Crystal record: CsYCdI6 (P312)

CsYCdI6 was built from CsYCdBr6 (P312) by replacing Br by I.

r2SCAN: meta-GGA DFT (our DFT code), gave the structure
HSE06: hybrid DFT (VASP), relaxed for itself

Computing times, on virtual CPUs of a shared AMD EPYC server
Method | k-points | One run
r2SCAN (our DFT code) | 4×4×3 | 78 s on 1 CPU
r2SCAN+SOC (our DFT code) | 4×4×3 | 2 min on 2 CPUs
PBE0-1/3 (our DFT code) | 3×3×2 | 1.9 min on 2 CPUs
HSE06 (VASP) | 3×3×2 | not given
One run is the wall time to compute the 9-atom cell from scratch, at fixed geometry with those k-points, plus any analysis of its bands, orbitals and charges, which differs between methods. Semilocal runs correct the energies, forces and stresses of PBE0-1/3 (our DFT code) and HSE06 (VASP) for a coarse k-mesh, and a single run's time leaves them out.

Spin-orbit coupling is left out of the properties listed below, though the crystal holds I. The formation energy's elemental references include the I2 molecule. The HSE06 k-mesh is coarse, which can put its gap about 0.05 eV off.

The crystal is trigonal (P312). Its primitive cell in JSON:
{"lattice_angstrom": [[7.7622, 0.0, 0.0], [-3.8811, 6.7223, 0.0], [0.0, 0.0, 8.7783]], "species": ["I", "I", "I", "I", "I", "I", "Y", "Cd", "Cs"], "fractional": [[0.9974, 0.3636, 0.6987], [0.6364, 0.6338, 0.6987], [0.3662, 0.0026, 0.6987], [0.6364, 0.0026, 0.3013], [0.3662, 0.3636, 0.3013], [0.9974, 0.6338, 0.3013], [0.3333, 0.6667, 0.5], [0.6667, 0.3333, 0.5], [0.0, 0.0, 0.0]]}

At 0 K, r2SCAN finds no imaginary vibration at the zone centre, though PBEsol in our DFT code finds a vibration that is very soft or unstable.

Band gap (eV): r2SCAN gives 2.96, HSE06 gives 3.47
Formation energy (eV/atom): r2SCAN gives −1.525, HSE06 gives −1.421
Volume per atom (Å³): r2SCAN gives 50.89, HSE06 gives 51.20
Mean static permittivity: r2SCAN gives 7.4

In r2SCAN the gap is direct; the valence edge is mainly I p; the conduction edge is mainly Cd s and Y d. The machine-learned potential PET-OMAD-S+D3(BJ) disagrees on the volume per atom, giving 42.94 Å³. PBE0-1/3 typically makes a semiconductor's gap 1.1 eV too wide. The hybrid PBE0-1/3 in our DFT code disagrees on the band gap, giving 4.79 eV.